Relaxed structures: UAsSe

In UAsSe, every Se atom was replaced by S or Te. Each began in the structure of UAsSe, and the atoms and the lattice relaxed within its symmetry.

UAsSe (P4/nmm), spin-polarized, relaxed in optB86b-vdW (VASP):
{"group": "P4/nmm", "origin": 2, "cell": {"a": 3.961, "c": 8.31}, "sites": [["As", "2a", 0.25, 0.75, 0], ["Se", "2c", 0.25, 0.25, 0.3651], ["U", "2c", 0.25, 0.25, 0.7264]]}

UAsSe (P4/nmm), spin-polarized, relaxed in HSE06 (our DFT code):
{"group": "P4/nmm", "origin": 2, "cell": {"a": 3.979, "c": 8.738}, "sites": [["As", "2a", 0.25, 0.75, 0], ["Se", "2c", 0.25, 0.25, 0.3726], ["U", "2c", 0.25, 0.25, 0.7302]]}

UAsS (P4/nmm), spin-polarized, relaxed in HSE06 (our DFT code):
{"group": "P4/nmm", "origin": 2, "cell": {"a": 3.893, "c": 8.465}, "sites": [["As", "2a", 0.25, 0.75, 0], ["S", "2c", 0.25, 0.25, 0.3713], ["U", "2c", 0.25, 0.25, 0.7172]]}

UAsTe (P4/nmm), spin-polarized, relaxed in optB86b-vdW (VASP):
{"group": "P4/nmm", "origin": 2, "cell": {"a": 4.117, "c": 8.762}, "sites": [["As", "2a", 0.25, 0.75, 0], ["Te", "2c", 0.25, 0.25, 0.3706], ["U", "2c", 0.25, 0.25, 0.7531]]}

UAsTe (P4/nmm), spin-polarized, relaxed in HSE06 (our DFT code):
{"group": "P4/nmm", "origin": 2, "cell": {"a": 4.165, "c": 8.764}, "sites": [["As", "2a", 0.25, 0.75, 0], ["Te", "2c", 0.25, 0.25, 0.3722], ["U", "2c", 0.25, 0.25, 0.7576]]}
